Relaxed structures: Ru2CoCu2Al5

One point defect at a time was put into Ru2CoCu2Al5: Co-on-Cu antisite (next to 8 Al, 5 Cu and 1 Ru); Al-on-Ru antisite (next to 8 Al, 1 Co and 5 Ru). The perfect cell has 40 atoms. Its lattice was held, and the atoms relaxed.

Ru2CoCu2Al5 (P4mm), spin-polarized, relaxed in r2SCAN:
{"group": "P4mm", "cell": {"a": 2.967, "c": 14.542}, "sites": [["Al", "1a", 0, 0, 0.2036], ["Al", "1a", 0, 0, 0.4021], ["Al", "1a", 0, 0, 0.6049], ["Al", "1a", 0, 0, 0.792], ["Al", "1a", 0, 0, 0.9969], ["Co", "1b", 0.5, 0.5, 0.7049], ["Cu", "1b", 0.5, 0.5, 0.0985], ["Cu", "1b", 0.5, 0.5, 0.8945], ["Ru", "1b", 0.5, 0.5, 0.2969], ["Ru", "1b", 0.5, 0.5, 0.5057]]}

Ru2CoCu2Al5 (P4mm), spin-polarized, relaxed in PBEsol:
{"group": "P4mm", "cell": {"a": 2.96, "c": 14.519}, "sites": [["Al", "1a", 0, 0, 0.2033], ["Al", "1a", 0, 0, 0.4021], ["Al", "1a", 0, 0, 0.6044], ["Al", "1a", 0, 0, 0.7925], ["Al", "1a", 0, 0, 0.9969], ["Co", "1b", 0.5, 0.5, 0.7047], ["Cu", "1b", 0.5, 0.5, 0.0987], ["Cu", "1b", 0.5, 0.5, 0.8945], ["Ru", "1b", 0.5, 0.5, 0.2972], ["Ru", "1b", 0.5, 0.5, 0.5057]]}

Ru2CoCu2Al5 (P4mm), spin-polarized, relaxed in r2SCAN+rVV10:
{"group": "P4mm", "cell": {"a": 2.96, "c": 14.51}, "sites": [["Al", "1a", 0, 0, 0.2032], ["Al", "1a", 0, 0, 0.402], ["Al", "1a", 0, 0, 0.6051], ["Al", "1a", 0, 0, 0.7922], ["Al", "1a", 0, 0, 0.9969], ["Co", "1b", 0.5, 0.5, 0.7049], ["Cu", "1b", 0.5, 0.5, 0.0984], ["Cu", "1b", 0.5, 0.5, 0.8946], ["Ru", "1b", 0.5, 0.5, 0.2969], ["Ru", "1b", 0.5, 0.5, 0.5057]]}

A neutral Co-on-Cu antisite (next to 8 Al, 5 Cu and 1 Ru) in Ru2CoCu2Al5 (P4mm), 40-atom cell, spin-polarized, relaxed in r2SCAN:
{"group": "I4mm", "cell": {"a": 5.934, "c": 29.085}, "sites": [["Al", "8c", 0.2446, 0.2446, 0.649], ["Al", "8c", 0.2477, 0.2477, 0.751], ["Al", "8c", 0.2485, 0.2485, 0.0491], ["Al", "8c", 0.2495, 0.2495, 0.3537], ["Al", "8c", 0.2497, 0.2497, 0.4474], ["Co", "2a", 0, 0, 0.3972], ["Co", "2a", 0, 0, 0.7038], ["Co", "2a", 0, 0, 0.8971], ["Co", "4b", 0, 0.5, 0.3975], ["Cu", "2a", 0, 0, 0.2004], ["Cu", "2a", 0, 0, 0.3013], ["Cu", "2a", 0, 0, 0.802], ["Cu", "4b", 0, 0.5, 0.2008], ["Cu", "4b", 0, 0.5, 0.3027], ["Ru", "2a", 0, 0, 0.1034], ["Ru", "2a", 0, 0, 0.4972], ["Ru", "2a", 0, 0, 0.6005], ["Ru", "2a", 0, 0, 0.997], ["Ru", "4b", 0, 0.5, 0.1016], ["Ru", "4b", 0, 0.5, 0.4971]]}

A neutral Co-on-Cu antisite (next to 8 Al, 5 Cu and 1 Ru) in Ru2CoCu2Al5 (P4mm), 40-atom cell, spin-polarized, relaxed in PBEsol:
{"group": "I4mm", "cell": {"a": 5.919, "c": 29.038}, "sites": [["Al", "8c", 0.244, 0.244, 0.6497], ["Al", "8c", 0.2464, 0.2464, 0.7505], ["Al", "8c", 0.2479, 0.2479, 0.0492], ["Al", "8c", 0.2493, 0.2493, 0.4477], ["Al", "8c", 0.2495, 0.2495, 0.3531], ["Co", "2a", 0, 0, 0.3974], ["Co", "2a", 0, 0, 0.7034], ["Co", "2a", 0, 0, 0.8975], ["Co", "4b", 0, 0.5, 0.3977], ["Cu", "2a", 0, 0, 0.2008], ["Cu", "2a", 0, 0, 0.3008], ["Cu", "2a", 0, 0, 0.8018], ["Cu", "4b", 0, 0.5, 0.2004], ["Cu", "4b", 0, 0.5, 0.3027], ["Ru", "2a", 0, 0, 0.1036], ["Ru", "2a", 0, 0, 0.4976], ["Ru", "2a", 0, 0, 0.6002], ["Ru", "2a", 0, 0, 0.9969], ["Ru", "4b", 0, 0.5, 0.1014], ["Ru", "4b", 0, 0.5, 0.4972]]}

A neutral Co-on-Cu antisite (next to 8 Al, 5 Cu and 1 Ru) in Ru2CoCu2Al5 (P4mm), 40-atom cell, spin-polarized, relaxed in r2SCAN+rVV10:
{"group": "I4mm", "cell": {"a": 5.921, "c": 29.019}, "sites": [["Al", "8c", 0.2446, 0.2446, 0.6492], ["Al", "8c", 0.2478, 0.2478, 0.751], ["Al", "8c", 0.2485, 0.2485, 0.0491], ["Al", "8c", 0.2495, 0.2495, 0.3535], ["Al", "8c", 0.2497, 0.2497, 0.4473], ["Co", "2a", 0, 0, 0.3972], ["Co", "2a", 0, 0, 0.7038], ["Co", "2a", 0, 0, 0.8971], ["Co", "4b", 0, 0.5, 0.3974], ["Cu", "2a", 0, 0, 0.2005], ["Cu", "2a", 0, 0, 0.3013], ["Cu", "2a", 0, 0, 0.802], ["Cu", "4b", 0, 0.5, 0.2008], ["Cu", "4b", 0, 0.5, 0.3027], ["Ru", "2a", 0, 0, 0.1034], ["Ru", "2a", 0, 0, 0.4972], ["Ru", "2a", 0, 0, 0.6005], ["Ru", "2a", 0, 0, 0.997], ["Ru", "4b", 0, 0.5, 0.1016], ["Ru", "4b", 0, 0.5, 0.4971]]}

A neutral Al-on-Ru antisite (next to 8 Al, 1 Co and 5 Ru) in Ru2CoCu2Al5 (P4mm), 40-atom cell, spin-polarized, relaxed in r2SCAN:
{"group": "I4mm", "cell": {"a": 5.934, "c": 29.085}, "sites": [["Al", "2a", 0, 0, 0.4997], ["Al", "8c", 0.2356, 0.2356, 0.0513], ["Al", "8c", 0.2399, 0.2399, 0.9456], ["Al", "8c", 0.2452, 0.2452, 0.6484], ["Al", "8c", 0.2476, 0.2476, 0.3534], ["Al", "8c", 0.2499, 0.2499, 0.2514], ["Co", "2a", 0, 0, 0.4012], ["Co", "2a", 0, 0, 0.8954], ["Co", "4b", 0, 0.5, 0.3975], ["Cu", "2a", 0, 0, 0.201], ["Cu", "2a", 0, 0, 0.3017], ["Cu", "2a", 0, 0, 0.7017], ["Cu", "2a", 0, 0, 0.8025], ["Cu", "4b", 0, 0.5, 0.2006], ["Cu", "4b", 0, 0.5, 0.3025], ["Ru", "2a", 0, 0, 0.1049], ["Ru", "2a", 0, 0, 0.5949], ["Ru", "2a", 0, 0, 0.9971], ["Ru", "4b", 0, 0.5, 0.1018], ["Ru", "4b", 0, 0.5, 0.4975]]}

A neutral Al-on-Ru antisite (next to 8 Al, 1 Co and 5 Ru) in Ru2CoCu2Al5 (P4mm), 40-atom cell, spin-polarized, relaxed in PBEsol:
{"group": "I4mm", "cell": {"a": 5.919, "c": 29.038}, "sites": [["Al", "2a", 0, 0, 0.4997], ["Al", "8c", 0.2353, 0.2353, 0.0513], ["Al", "8c", 0.2402, 0.2402, 0.9456], ["Al", "8c", 0.2448, 0.2448, 0.6485], ["Al", "8c", 0.2474, 0.2474, 0.3533], ["Al", "8c", 0.2497, 0.2497, 0.2514], ["Co", "2a", 0, 0, 0.4013], ["Co", "2a", 0, 0, 0.8952], ["Co", "4b", 0, 0.5, 0.3975], ["Cu", "2a", 0, 0, 0.2008], ["Cu", "2a", 0, 0, 0.3016], ["Cu", "2a", 0, 0, 0.702], ["Cu", "2a", 0, 0, 0.8025], ["Cu", "4b", 0, 0.5, 0.2005], ["Cu", "4b", 0, 0.5, 0.3026], ["Ru", "2a", 0, 0, 0.1052], ["Ru", "2a", 0, 0, 0.5946], ["Ru", "2a", 0, 0, 0.9969], ["Ru", "4b", 0, 0.5, 0.1018], ["Ru", "4b", 0, 0.5, 0.4974]]}

A neutral Al-on-Ru antisite (next to 8 Al, 1 Co and 5 Ru) in Ru2CoCu2Al5 (P4mm), 40-atom cell, spin-polarized, relaxed in r2SCAN+rVV10:
{"group": "I4mm", "cell": {"a": 5.921, "c": 29.019}, "sites": [["Al", "2a", 0, 0, 0.4996], ["Al", "8c", 0.2358, 0.2358, 0.0513], ["Al", "8c", 0.2401, 0.2401, 0.9455], ["Al", "8c", 0.2453, 0.2453, 0.6486], ["Al", "8c", 0.2476, 0.2476, 0.3533], ["Al", "8c", 0.2499, 0.2499, 0.2514], ["Co", "2a", 0, 0, 0.4011], ["Co", "2a", 0, 0, 0.8954], ["Co", "4b", 0, 0.5, 0.3974], ["Cu", "2a", 0, 0, 0.201], ["Cu", "2a", 0, 0, 0.3017], ["Cu", "2a", 0, 0, 0.7017], ["Cu", "2a", 0, 0, 0.8025], ["Cu", "4b", 0, 0.5, 0.2006], ["Cu", "4b", 0, 0.5, 0.3025], ["Ru", "2a", 0, 0, 0.105], ["Ru", "2a", 0, 0, 0.5951], ["Ru", "2a", 0, 0, 0.9971], ["Ru", "4b", 0, 0.5, 0.1018], ["Ru", "4b", 0, 0.5, 0.4975]]}
